Magnetic moments of Ca4Ni6WO16 (Fmm2)

The starting structure is that of Ca4Al6WO16 (I-43m), with Al replaced by Ni.

VASP relaxed the atoms and the lattice in PBE+U, with PBE PAW potentials (O, Ca_pv, Ni_pv, W_sv), a 520 eV cutoff, Gaussian smearing of 0.05 eV, U = 6.2 eV on Ni d, U = 6.2 eV on W d and 3×3×3 k-points along the computed cell's own vectors. r2SCAN was run once at that geometry, with no U, from the same starting spins. The spins are collinear and spin–orbit coupling is left out, so no moment has an orbital part. An atom's moment is the part within a sphere round it, so the atoms' moments needn't add up to the cell's. In a test, such moments on V to Ni lay typically 0.2 to 0.4 μB from measured ordered moments. In a test, a search of spin orders like the one below ended with antiparallel spins for three in four known antiferromagnets, and with parallel ones for seven in eight ferromagnets.

Computing times, on virtual CPUs of a shared Intel Xeon server
Method | k-points | Work | Runs | Total CPU time
PBE+U (VASP) | 3×3×3 | 1 cell of 27 atoms, relaxed | 23 | 16 h
r2SCAN (VASP) | 3×3×3 | 1 cell of 27 atoms, fixed geometry | 1 | 2 h
A total includes any relaxation, mostly from another method's geometry, and further runs for band edges, spin states, other properties or references, whose cells and meshes can differ.

A machine-learned potential finds that the relaxed structure, once disturbed, distorts and gains about 32 meV per atom or more. The relaxed crystal lies within 0.1 Å of the higher symmetry I-43m. In a test of crystals so near a higher symmetry, about one in twenty had stopped over 1 meV per atom short of its minimum. The PBE+U formation energy is against the pure elements, each relaxed by the same method but with no U on Ni or W. It includes the fitted corrections of Wang et al. (2021) that the Materials Project uses: −0.687 eV for each O, −2.541 eV for each Ni and −4.438 eV for each W. In a test on known compounds, such values lay typically 0.05 eV per atom from measured enthalpies, and over 0.18 in one case of ten. It doesn't show whether the crystal is stable against other compounds.

The crystal is orthorhombic (Fmm2). Its 27-atom cell in JSON:
{"lattice_angstrom": [[-4.827, 4.8286, 4.8286], [4.827, -4.8296, 4.8296], [4.827, 4.8296, -4.8296]], "species": ["O", "O", "O", "O", "O", "O", "O", "O", "O", "O", "O", "O", "O", "O", "O", "O", "Ca", "Ca", "Ca", "Ca", "Ni", "Ni", "Ni", "Ni", "Ni", "Ni", "W"], "fractional": [[0.6991, 0.2908, 0.2908], [0.5923, 0.5914, 0.3069], [0.5923, 0.3069, 0.5914], [0.7103, 0.9988, 0.4042], [0.7103, 0.4042, 0.9988], [0.2897, 0.694, 0.2886], [0.4077, 0.999, 0.7145], [0.0, 0.7127, 0.4018], [0.0, 0.4018, 0.7127], [0.4077, 0.7145, 0.999], [0.2897, 0.2886, 0.694], [0.7835, 0.7848, 0.7848], [0.0, 0.0013, 0.2181], [0.2165, 0.0013, 0.0013], [0.0, 0.2181, 0.0013], [0.3009, 0.5917, 0.5917], [0.0, 0.0013, 0.4873], [0.0, 0.4873, 0.0013], [0.5127, 0.5151, 0.5151], [0.4873, 0.0024, 0.0024], [0.5, 0.2475, 0.7475], [0.7507, 0.2491, 0.5004], [0.7507, 0.5004, 0.2491], [0.2493, 0.4983, 0.7496], [0.2493, 0.7496, 0.4983], [0.5, 0.7475, 0.2475], [0.0, 0.0015, 0.0015]]}

Spin moments in μB, in the same order of atoms:
PBE+U: 0.00 −0.31 0.31 −0.01 0.01 −0.01 0.31 0.00 0.00 −0.31 0.01 0.00 0.00 0.00 0.00 0.00 0.00 0.00 0.00 0.00 2.07 2.04 −2.04 −2.04 2.04 −2.07 0.00
r2SCAN: 0.00 −0.37 0.37 −0.01 0.01 −0.01 0.37 0.00 0.00 −0.37 0.01 0.00 0.00 0.00 0.00 0.00 0.00 0.00 0.00 0.00 1.84 1.80 −1.80 −1.80 1.80 −1.84 0.00

Net spin moment of the 27-atom cell: PBE+U gives 0.00 μB, r2SCAN gives 0.00 μB
Formation energy: PBE+U gives −1.744 eV/atom
Volume: PBE+U gives 16.68 Å³ per atom

In PBE+U the state given has antiparallel spins that cancel, and a gap at the computed k-points. Its spins started with sizes of 1 μB on Ni. The crystal was first relaxed from a start with parallel spins, and two other patterns of signs were then tried at that geometry. The lower lay 108 meV per atom of Ni below the first state, so it was relaxed in its turn and is the one given. The first had parallel spins, with a net moment of 18.00 μB for this cell. An order that wasn't tried may lie lower. The relaxation kept the symmetry of the atoms and their starting spins. Any distortions of under 0.02 Å were then averaged out. The crystal started in the space group I-43m and ended in Fmm2. That change may belong to this one state at 0 K, and need not be seen in a sample.